Relaxed structures: Zn

In pure Zn, a fraction x of the Zn atoms was replaced by Ag. Every composition used one cell of 4 atoms, and the atoms and the lattice relaxed.

Zn3Ag (Imm2), relaxed in PBEsol (VASP):
{"group": "Imm2", "cell": {"a": 2.798, "b": 8.712, "c": 4.793}, "sites": [["Ag", "2b", 0, 0.5, 0.3326], ["Zn", "2a", 0, 0, 0.333], ["Zn", "4d", 0, 0.2516, 0.6672]]}

ZnAg (C2/m), relaxed in PBEsol (VASP):
{"group": "C2/m", "cell": {"a": 9.602, "b": 2.936, "c": 4.568, "beta": 109.59}, "sites": [["Ag", "4i", 0.1149, 0, 0.8305], ["Zn", "4i", 0.135, 0.5, 0.3432]]}

Ag (Cmcm), relaxed in PBEsol (VASP):
{"group": "Cmcm", "cell": {"a": 2.845, "b": 4.964, "c": 4.717}, "sites": [["Ag", "4c", 0, 0.3338, 0.25]]}
